Crystal record: Tl2Al2Se3Te (Pm)

This crystal was built from In2Ga2Se3Te (Pm; itself made from InSe by substitution) by replacing Ga by Al, then replacing In by Tl.

How was it computed?
rev-vdW-DF2: plane-wave DFT (VASP), gave the structure
HSE06+D3(BJ): hybrid DFT (VASP), at the rev-vdW-DF2 geometry
SevenNet-l3i5+D3(BJ): machine-learned potential, relaxed for itself

Computing times, on virtual CPUs of a shared Intel Xeon server
Method | k-points | One run
rev-vdW-DF2 (VASP) | 5×9×4 | not given
r2SCAN+D3(BJ) (GPAW) | 5×9×4 | 5.6 min on 8 CPUs
rMGGAC (VASP) | 5×9×4 | not given
DSH (VASP) | 3×5×2 | not given
HSE06+D3(BJ) (VASP) | 6×10×4 | not given
SevenNet-l3i5+D3(BJ) | n/a | under 1 s on 1 CPU
One run is the wall time to compute the 8-atom cell from scratch, at fixed geometry with those k-points, plus any analysis of its bands, orbitals and charges, which differs between methods. HSE06+D3(BJ) (VASP) takes its exact exchange from every second k-point along each axis. One run of DSH (VASP) leaves out the run for its permittivity.

Spin-orbit coupling is left out of the properties listed below, though the crystal holds Te and Tl.

Where are the atoms?
data_Tl2Al2Se3Te
_symmetry_space_group_name_H-M 'Pm'
_symmetry_Int_Tables_number 6
_cell_length_a 6.993
_cell_length_b 3.949
_cell_length_c 8.822
_cell_angle_alpha 90
_cell_angle_beta 105.41
_cell_angle_gamma 90
loop_
_atom_site_label
_atom_site_fract_x
_atom_site_fract_y
_atom_site_fract_z
Al1 0.1181 0 0.396
Al2 0.4773 0.5 0.9445
Se1 0.6322 0 0.8698
Se2 0.8189 0 0.4744
Se3 0.3268 0.5 0.4753
Tl1 0.0406 0 0.0749
Tl2 0.6049 0.5 0.2701
Te1 0.0966 0.5 0.8412

What is known of its stability?
At 0 K, SevenNet-l3i5+D3(BJ) finds no imaginary vibration in a supercell of 32 atoms.

What does the calculation predict?
Band gap (eV): rev-vdW-DF2 gives 0.55, HSE06+D3(BJ) gives 1.24
Formation energy (eV/atom): rev-vdW-DF2 gives −0.444, SevenNet-l3i5+D3(BJ) gives −0.421
Volume per atom (Å³): rev-vdW-DF2 gives 29.36, SevenNet-l3i5+D3(BJ) gives 28.82
Bulk modulus (GPa): SevenNet-l3i5+D3(BJ) gives 22

In rev-vdW-DF2 the gap is nearly direct; the valence edge is mainly Te p.